Crystal record: ScBi3O4S2 (Amm2)

ScBi3O4S2 was modelled from Bi2O2Se (I4/mmm) by replacing Se by S, then replacing 25% of the Bi by Sc in an ordered pattern.

Method
VASP relaxed the cell in PBEsol, with PBE PAW potentials (O, S, Sc_sv, Bi_d), a 520 eV cutoff, Gaussian smearing of 0.02 eV. A copy was also relaxed with the machine-learned potential MACE-MPA-0.

Computing times, on virtual CPUs of a shared server
Method | k-points | One run
PBEsol (VASP) | 5×5×5 | 4.7 min on 1 CPU
MACE-MPA-0 | n/a | under 1 s on 1 CPU
One run is the wall time to compute the 10-atom cell from scratch, at fixed geometry with those k-points, plus any analysis of its bands, orbitals and charges, which differs between methods.

A machine-learned potential finds that this structure, once disturbed, distorts and gains at least 26 meV per atom. Spin-orbit coupling is left out of the properties listed below, though the crystal holds Bi. The formation energy's elemental references include the S8 molecule.

Structure
The crystal is orthorhombic (Amm2). Its primitive cell in extended XYZ format, in Å:
10
Lattice="-3.7567 -3.7567 0 3.7578 -3.7578 0 1.8784 1.8784 5.8644" pbc="T T T"
O -1.833 -3.76 2.985
O 1.834 -3.755 2.985
O 0.003 -1.924 2.985
O -0.002 -5.591 2.985
S -1.878 -1.878 5.814
S 1.879 -1.879 5.801
Sc 0.001 -3.757 3.967
Bi 0 0 4.284
Bi -1.878 -1.878 1.723
Bi 1.879 -1.879 1.658

Properties
Property | PBEsol | MACE-MPA-0
Band gap (eV) | 1.52 | n/a
Formation energy (eV/atom) | −1.506 | −1.526
Volume per atom (Å³) | 16.56 | 17.17
Harmonic-mean electron mass (m_e) | 0.728 | n/a
Harmonic-mean hole mass (m_e) | 0.56 | n/a

In PBEsol the gap is indirect; the valence edge is mainly S p, O p and Bi s.

Stability
At 0 K, MACE-MPA-0 finds it unstable, with imaginary vibration at the zone centre (down to 66i cm⁻¹).